Relaxed structures: PdNiGa

In PdNiGa, one Pd atom in 8 was replaced by Fe, Zn or Ag. All runs used one cell of 24 atoms, in which the atoms and the lattice relaxed.

PdNiGa (P4/nmm), relaxed in HSE12:
{"group": "P4/nmm", "origin": 2, "cell": {"a": 3.511, "c": 6.485}, "sites": [["Ga", "2c", 0.25, 0.25, 0.7492], ["Ni", "2a", 0.25, 0.75, 0], ["Pd", "2c", 0.25, 0.25, 0.3596]]}

Fe substituting for Pd in PdNiGa (P4/nmm), 1 in 8, spin-polarized, relaxed in r2SCAN:
{"group": "I4mm", "cell": {"a": 7.084, "c": 12.761}, "sites": [["Fe", "2a", 0, 0, 0.1624], ["Ga", "2a", 0, 0, 0.3687], ["Ga", "2a", 0, 0, 0.8753], ["Ga", "4b", 0, 0.5, 0.3739], ["Ga", "8c", 0.2459, 0.2459, 0.6272], ["Ni", "8d", 0, 0.2484, 0.0031], ["Ni", "8d", 0, 0.2492, 0.4985], ["Pd", "2a", 0, 0, 0.68], ["Pd", "4b", 0, 0.5, 0.1784], ["Pd", "8c", 0.2494, 0.2494, 0.3235]]}

Fe substituting for Pd in PdNiGa (P4/nmm), 1 in 8, spin-polarized, relaxed in PBEsol:
{"group": "I4mm", "cell": {"a": 7.053, "c": 12.682}, "sites": [["Fe", "2a", 0, 0, 0.1572], ["Ga", "2a", 0, 0, 0.3654], ["Ga", "2a", 0, 0, 0.8755], ["Ga", "4b", 0, 0.5, 0.3734], ["Ga", "8c", 0.2464, 0.2464, 0.6283], ["Ni", "8d", 0, 0.2483, 0.4984], ["Ni", "8d", 0, 0.2491, 0.0036], ["Pd", "2a", 0, 0, 0.68], ["Pd", "4b", 0, 0.5, 0.1782], ["Pd", "8c", 0.2499, 0.2499, 0.8243]]}

Fe substituting for Pd in PdNiGa (P4/nmm), 1 in 8, spin-polarized, relaxed in HSE06 (doubtful):
{"group": "I4mm", "cell": {"a": 7.083, "c": 12.939}, "sites": [["Fe", "2a", 0, 0, 0.1611], ["Ga", "2a", 0, 0, 0.3769], ["Ga", "2a", 0, 0, 0.8749], ["Ga", "4b", 0, 0.5, 0.3738], ["Ga", "8c", 0.241, 0.241, 0.6258], ["Ni", "8d", 0, 0.2446, 0.0045], ["Ni", "8d", 0, 0.2527, 0.4981], ["Pd", "2a", 0, 0, 0.6836], ["Pd", "4b", 0, 0.5, 0.1797], ["Pd", "8c", 0.2451, 0.2451, 0.3207]]}

Fe substituting for Pd in PdNiGa (P4/nmm), 1 in 8, spin-polarized, relaxed in HSE12 (doubtful):
{"group": "I4mm", "cell": {"a": 7.089, "c": 12.993}, "sites": [["Fe", "2a", 0, 0, 0.1696], ["Ga", "2a", 0, 0, 0.3818], ["Ga", "2a", 0, 0, 0.8702], ["Ga", "4b", 0, 0.5, 0.3721], ["Ga", "8c", 0.2391, 0.2391, 0.6263], ["Ni", "8d", 0, 0.2427, 0.0037], ["Ni", "8d", 0, 0.255, 0.498], ["Pd", "2a", 0, 0, 0.6815], ["Pd", "4b", 0, 0.5, 0.1792], ["Pd", "8c", 0.2443, 0.2443, 0.3205]]}

Zn substituting for Pd in PdNiGa (P4/nmm), 1 in 8, relaxed in r2SCAN:
{"group": "I4mm", "cell": {"a": 7.107, "c": 12.756}, "sites": [["Ga", "2a", 0, 0, 0.3701], ["Ga", "2a", 0, 0, 0.8779], ["Ga", "4b", 0, 0.5, 0.3749], ["Ga", "8c", 0.2407, 0.2407, 0.6259], ["Ni", "8d", 0, 0.2485, 0.4972], ["Ni", "8d", 0, 0.2493, 0.005], ["Pd", "2a", 0, 0, 0.6839], ["Pd", "4b", 0, 0.5, 0.1787], ["Pd", "8c", 0.2492, 0.2492, 0.3223], ["Zn", "2a", 0, 0, 0.1588]]}

Zn substituting for Pd in PdNiGa (P4/nmm), 1 in 8, relaxed in PBEsol:
{"group": "I4mm", "cell": {"a": 7.071, "c": 12.711}, "sites": [["Ga", "2a", 0, 0, 0.3692], ["Ga", "2a", 0, 0, 0.8777], ["Ga", "4b", 0, 0.5, 0.3741], ["Ga", "8c", 0.2409, 0.2409, 0.6265], ["Ni", "8d", 0, 0.2485, 0.4971], ["Ni", "8d", 0, 0.2498, 0.0049], ["Pd", "2a", 0, 0, 0.6839], ["Pd", "4b", 0, 0.5, 0.1784], ["Pd", "8c", 0.2497, 0.2497, 0.3226], ["Zn", "2a", 0, 0, 0.1596]]}

Zn substituting for Pd in PdNiGa (P4/nmm), 1 in 8, relaxed in HSE06:
{"group": "I4mm", "cell": {"a": 7.089, "c": 12.884}, "sites": [["Ga", "2a", 0, 0, 0.3735], ["Ga", "2a", 0, 0, 0.8792], ["Ga", "4b", 0, 0.5, 0.3755], ["Ga", "8c", 0.2389, 0.2389, 0.6245], ["Ni", "8d", 0, 0.249, 0.0055], ["Ni", "8d", 0, 0.2497, 0.497], ["Pd", "2a", 0, 0, 0.6866], ["Pd", "4b", 0, 0.5, 0.18], ["Pd", "8c", 0.2475, 0.2475, 0.3201], ["Zn", "2a", 0, 0, 0.1612]]}

Zn substituting for Pd in PdNiGa (P4/nmm), 1 in 8, relaxed in HSE12:
{"group": "I4mm", "cell": {"a": 7.072, "c": 12.874}, "sites": [["Ga", "2a", 0, 0, 0.3743], ["Ga", "2a", 0, 0, 0.8796], ["Ga", "4b", 0, 0.5, 0.3759], ["Ga", "8c", 0.2386, 0.2386, 0.6241], ["Ni", "8d", 0, 0.2488, 0.0056], ["Ni", "8d", 0, 0.2499, 0.497], ["Pd", "2a", 0, 0, 0.6869], ["Pd", "4b", 0, 0.5, 0.1802], ["Pd", "8c", 0.2471, 0.2471, 0.3197], ["Zn", "2a", 0, 0, 0.1614]]}

Ag substituting for Pd in PdNiGa (P4/nmm), 1 in 8, relaxed in r2SCAN:
{"group": "I4mm", "cell": {"a": 7.08, "c": 12.907}, "sites": [["Ag", "2a", 0, 0, 0.1778], ["Ga", "2a", 0, 0, 0.3777], ["Ga", "2a", 0, 0, 0.8762], ["Ga", "4b", 0, 0.5, 0.3727], ["Ga", "8c", 0.2433, 0.2433, 0.6251], ["Ni", "8d", 0, 0.2505, 0.0017], ["Ni", "8d", 0, 0.2518, 0.4983], ["Pd", "2a", 0, 0, 0.6825], ["Pd", "4b", 0, 0.5, 0.1778], ["Pd", "8c", 0.2491, 0.2491, 0.3211]]}

Ag substituting for Pd in PdNiGa (P4/nmm), 1 in 8, relaxed in PBEsol:
{"group": "I4mm", "cell": {"a": 7.047, "c": 12.845}, "sites": [["Ag", "2a", 0, 0, 0.1776], ["Ga", "2a", 0, 0, 0.3767], ["Ga", "2a", 0, 0, 0.8754], ["Ga", "4b", 0, 0.5, 0.3722], ["Ga", "8c", 0.2438, 0.2438, 0.6258], ["Ni", "8d", 0, 0.2505, 0.0015], ["Ni", "8d", 0, 0.2515, 0.4984], ["Pd", "2a", 0, 0, 0.6819], ["Pd", "4b", 0, 0.5, 0.1776], ["Pd", "8c", 0.2492, 0.2492, 0.3214]]}

Ag substituting for Pd in PdNiGa (P4/nmm), 1 in 8, relaxed in HSE06:
{"group": "I4mm", "cell": {"a": 7.059, "c": 13.032}, "sites": [["Ag", "2a", 0, 0, 0.1788], ["Ga", "2a", 0, 0, 0.3787], ["Ga", "2a", 0, 0, 0.8773], ["Ga", "4b", 0, 0.5, 0.3734], ["Ga", "8c", 0.2422, 0.2422, 0.6242], ["Ni", "8d", 0, 0.2505, 0.0022], ["Ni", "8d", 0, 0.2518, 0.498], ["Pd", "2a", 0, 0, 0.6844], ["Pd", "4b", 0, 0.5, 0.1792], ["Pd", "8c", 0.2489, 0.2489, 0.3196]]}

Ag substituting for Pd in PdNiGa (P4/nmm), 1 in 8, relaxed in HSE12:
{"group": "I4mm", "cell": {"a": 7.042, "c": 13.025}, "sites": [["Ag", "2a", 0, 0, 0.1789], ["Ga", "2a", 0, 0, 0.3792], ["Ga", "2a", 0, 0, 0.8777], ["Ga", "4b", 0, 0.5, 0.3738], ["Ga", "8c", 0.2419, 0.2419, 0.6237], ["Ni", "8d", 0, 0.2504, 0.0023], ["Ni", "8d", 0, 0.2519, 0.4979], ["Pd", "2a", 0, 0, 0.6847], ["Pd", "4b", 0, 0.5, 0.1795], ["Pd", "8c", 0.2488, 0.2488, 0.3194]]}
